Relaxed structures: Ba3SrNb2O9

In Ba3SrNb2O9, one Nb atom in 4 was replaced by Zr, Sn or Hf. All runs used one cell of 30 atoms, in which the atoms and the lattice relaxed.

Ba3SrNb2O9 (P-3m1), relaxed in r2SCAN+D3(BJ)-ATM:
{"group": "P-3m1", "cell": {"a": 5.947, "c": 7.601}, "sites": [["Ba", "1a", 0, 0, 0], ["Ba", "2d", "1/3", "2/3", 0.6991], ["Nb", "2d", "1/3", "2/3", 0.1673], ["O", "3e", 0, 0.5, 0], ["O", "6i", 0.1772, 0.3543, 0.2987], ["Sr", "1b", 0, 0, 0.5]]}

Zr substituting for Nb in Ba3SrNb2O9 (P-3m1), 1 in 4, spin-polarized, relaxed in r2SCAN:
30
Lattice="5.9824 0 0 -2.9912 5.1809 0 0 0 15.384" pbc="T T T"
Nb 2.991 1.727 1.251
O 1.587 0.916 2.217
O 4.395 0.916 2.217
O 2.991 3.348 2.217
Ba 0 3.454 2.279
Sr 0 0 3.789
O 0 1.813 5.332
O -1.421 4.275 5.332
O 1.421 4.275 5.332
Ba 2.991 1.727 5.416
Zr 0 3.454 6.555
O 2.991 0.05 7.75
O 1.539 2.565 7.75
O 4.443 2.565 7.75
Ba 0 0 7.772
Nb 2.991 1.727 9.033
O 1.587 0.916 10.027
O 4.396 0.916 10.027
O 2.991 3.349 10.027
Ba 0 3.454 10.163
Sr 0 0 11.566
Ba 2.991 1.727 13.091
O 0 1.853 13.059
O -1.386 4.254 13.059
O 1.386 4.254 13.059
Nb 0 3.454 14.088
O -1.494 2.591 15.338
O 1.494 2.591 15.338
O 0 5.179 15.338
Ba 0 0 15.358

Zr substituting for Nb in Ba3SrNb2O9 (P-3m1), 1 in 4, spin-polarized, relaxed in PBEsol:
30
Lattice="5.9245 0 0 -2.9623 5.1308 0 0 0 15.4974" pbc="T T T"
Nb 2.962 1.71 1.269
O 1.552 0.896 2.214
O 4.372 0.896 2.214
O 2.962 3.339 2.214
Ba 0 3.421 2.194
Sr 0 0 3.83
O 0 1.753 5.42
O -1.444 4.255 5.42
O 1.444 4.255 5.42
Ba 2.962 1.71 5.549
Zr 0 3.421 6.556
Ba 0 0 7.784
O 2.962 0.045 7.814
O 1.52 2.543 7.814
O 4.405 2.543 7.814
Nb 2.962 1.71 9.1
O 1.553 0.897 10.077
O 4.371 0.897 10.077
O 2.962 3.337 10.077
Ba 0 3.421 10.067
Sr 0 0 11.645
O 0 1.805 13.196
O -1.4 4.229 13.196
O 1.4 4.229 13.196
Ba 2.962 1.71 13.267
Nb 0 3.421 14.181
Ba 0 0 15.475
O -1.48 2.566 15.459
O 1.48 2.566 15.459
O 0 5.129 15.459

Zr substituting for Nb in Ba3SrNb2O9 (P-3m1), 1 in 4, spin-polarized, relaxed in r2SCAN+D3(BJ)-ATM:
30
Lattice="5.9715 0 0 -2.9858 5.1715 0 0 0 15.3005" pbc="T T T"
Nb 2.986 1.724 1.242
O 1.585 0.915 2.212
O 4.387 0.915 2.212
O 2.986 3.342 2.212
Ba 0 3.448 2.31
Sr 0 0 3.765
O 0 1.815 5.29
O -1.414 4.264 5.29
O 1.414 4.264 5.29
Ba 2.986 1.724 5.362
Zr 0 3.448 6.526
Ba 0 0 7.732
O 2.986 0.053 7.704
O 1.538 2.559 7.704
O 4.433 2.559 7.704
Nb 2.986 1.724 8.981
O 1.584 0.914 9.979
O 4.388 0.914 9.979
O 2.986 3.343 9.979
Ba 0 3.448 10.147
Sr 0 0 11.505
Ba 2.986 1.724 12.994
O 0 1.853 12.979
O -1.381 4.245 12.979
O 1.381 4.245 12.979
Nb 0 3.448 14.02
Ba 0 0 15.274
O -1.492 2.586 15.254
O 1.492 2.586 15.254
O 0 5.171 15.254

Sn substituting for Nb in Ba3SrNb2O9 (P-3m1), 1 in 4, spin-polarized, relaxed in r2SCAN:
30
Lattice="5.9553 0 0 -2.9777 5.1575 0 0 0 15.3865" pbc="T T T"
Nb 2.978 1.719 1.26
O 1.577 0.911 2.238
O 4.378 0.911 2.238
O 2.978 3.336 2.238
Ba 0 3.438 2.3
Sr 0 0 3.802
O 0 1.81 5.344
O -1.41 4.252 5.344
O 1.41 4.252 5.344
Ba 2.978 1.719 5.397
Sn 0 3.438 6.565
Ba 0 0 7.739
O 2.978 0.019 7.736
O 1.506 2.569 7.736
O 4.45 2.569 7.736
Nb 2.978 1.719 9.014
O 1.583 0.914 10.011
O 4.372 0.914 10.011
O 2.978 3.33 10.011
Ba 0 3.438 10.1
Sr 0 0 11.56
Ba 2.978 1.719 13.101
O 0 1.836 13.074
O -1.388 4.24 13.074
O 1.388 4.24 13.074
Nb 0 3.438 14.096
Ba 0 0 15.368
O 2.978 0 15.353
O -1.489 2.579 15.353
O 1.489 2.579 15.353

Sn substituting for Nb in Ba3SrNb2O9 (P-3m1), 1 in 4, spin-polarized, relaxed in PBEsol:
30
Lattice="5.9036 0 0 -2.9518 5.1127 0 0 0 15.4737" pbc="T T T"
Nb 2.952 1.704 1.273
O 1.544 0.892 2.227
O 4.359 0.892 2.227
O 2.952 3.329 2.227
Ba 0 3.408 2.231
Sr 0 0 3.832
O 0 1.757 5.401
O -1.43 4.234 5.401
O 1.43 4.234 5.401
Ba 2.952 1.704 5.509
Sn 0 3.408 6.574
Ba 0 0 7.754
O 2.952 0.024 7.786
O 1.496 2.545 7.786
O 4.407 2.545 7.786
Nb 2.952 1.704 9.073
Ba 0 3.408 10.04
O 1.552 0.896 10.052
O 4.351 0.896 10.052
O 2.952 3.32 10.052
Sr 0 0 11.621
Ba 2.952 1.704 13.246
O 0 1.794 13.18
O -1.398 4.215 13.18
O 1.398 4.215 13.18
Nb 0 3.408 14.169
O 2.952 0 15.444
O -1.476 2.556 15.444
O 1.476 2.556 15.444
Ba 0 0 15.458

Sn substituting for Nb in Ba3SrNb2O9 (P-3m1), 1 in 4, spin-polarized, relaxed in r2SCAN+D3(BJ)-ATM:
30
Lattice="5.946 0 0 -2.973 5.1494 0 0 0 15.2933" pbc="T T T"
Nb 2.973 1.716 1.251
O 1.575 0.91 2.232
O 4.371 0.91 2.232
O 2.973 3.33 2.232
Ba 0 3.433 2.323
Sr 0 0 3.78
Ba 2.973 1.716 5.339
O 0 1.811 5.302
O -1.404 4.244 5.302
O 1.404 4.244 5.302
Sn 0 3.433 6.525
Ba 0 0 7.688
O 2.973 0.021 7.688
O 1.505 2.564 7.688
O 4.441 2.564 7.688
Nb 2.973 1.716 8.956
O 1.582 0.914 9.96
O 4.364 0.914 9.96
O 2.973 3.322 9.96
Ba 0 3.433 10.07
Sr 0 0 11.487
Ba 2.973 1.716 12.989
O 0 1.835 12.987
O -1.384 4.232 12.987
O 1.384 4.232 12.987
Nb 0 3.433 14.015
Ba 0 0 15.275
O 2.973 0.001 15.261
O 1.487 2.574 15.261
O 4.459 2.574 15.261

Hf substituting for Nb in Ba3SrNb2O9 (P-3m1), 1 in 4, spin-polarized, relaxed in r2SCAN:
30
Lattice="5.974 0 0 -2.987 5.1736 0 0 0 15.3686" pbc="T T T"
Nb 2.987 1.725 1.255
O 1.584 0.915 2.225
O 4.39 0.915 2.225
O 2.987 3.344 2.225
Ba 0 3.449 2.294
Sr 0 0 3.794
O 0 1.819 5.331
O -1.412 4.264 5.331
O 1.412 4.264 5.331
Ba 2.987 1.725 5.4
Hf 0 3.449 6.55
O 2.987 0.039 7.732
O 1.527 2.567 7.732
O 4.446 2.567 7.732
Ba 0 0 7.756
Nb 2.987 1.725 9.011
O 1.585 0.915 10.007
O 4.389 0.915 10.007
O 2.987 3.344 10.007
Ba 0 3.449 10.139
Sr 0 0 11.552
O 0 1.848 13.048
O -1.386 4.249 13.048
O 1.386 4.249 13.048
Ba 2.987 1.725 13.079
Nb 0 3.449 14.078
Ba 0 0 15.347
O -1.493 2.587 15.327
O 1.493 2.587 15.327
O 0 5.173 15.327

Hf substituting for Nb in Ba3SrNb2O9 (P-3m1), 1 in 4, spin-polarized, relaxed in PBEsol:
30
Lattice="5.9169 0 0 -2.9584 5.1242 0 0 0 15.484" pbc="T T T"
Nb 2.958 1.708 1.27
O 1.549 0.895 2.219
O 4.367 0.895 2.219
O 2.958 3.335 2.219
Ba 0 3.416 2.203
Sr 0 0 3.832
O 0 1.762 5.415
O -1.433 4.243 5.415
O 1.433 4.243 5.415
Ba 2.958 1.708 5.532
Hf 0 3.416 6.562
Ba 0 0 7.78
O 2.958 0.036 7.798
O 1.51 2.544 7.798
O 4.406 2.544 7.798
Nb 2.958 1.708 9.083
O 1.552 0.896 10.061
O 4.365 0.896 10.061
O 2.958 3.333 10.061
Ba 0 3.416 10.063
Sr 0 0 11.633
O 0 1.802 13.184
O -1.398 4.223 13.184
O 1.398 4.223 13.184
Ba 2.958 1.708 13.255
Nb 0 3.416 14.172
O -1.478 2.563 15.449
O 1.478 2.563 15.449
O 0 5.123 15.449
Ba 0 0 15.465

Hf substituting for Nb in Ba3SrNb2O9 (P-3m1), 1 in 4, spin-polarized, relaxed in r2SCAN+D3(BJ)-ATM:
30
Lattice="5.9647 0 0 -2.9824 5.1656 0 0 0 15.2832" pbc="T T T"
Nb 2.982 1.722 1.246
O 1.582 0.914 2.22
O 4.382 0.914 2.22
O 2.982 3.338 2.22
Ba 0 3.444 2.32
Sr 0 0 3.771
Ba 2.982 1.722 5.345
O 0 1.822 5.289
O -1.405 4.255 5.289
O 1.405 4.255 5.289
Hf 0 3.444 6.518
Ba 0 0 7.713
O 2.982 0.041 7.686
O 1.527 2.562 7.686
O 4.438 2.562 7.686
Nb 2.982 1.722 8.959
O 1.583 0.914 9.959
O 4.382 0.914 9.959
O 2.982 3.338 9.959
Ba 0 3.444 10.121
Sr 0 0 11.488
Ba 2.982 1.722 12.981
O 0 1.849 12.967
O -1.381 4.241 12.967
O 1.381 4.241 12.967
Nb 0 3.444 14.006
O 2.982 0 15.241
O -1.491 2.583 15.241
O 1.491 2.583 15.241
Ba 0 0 15.261
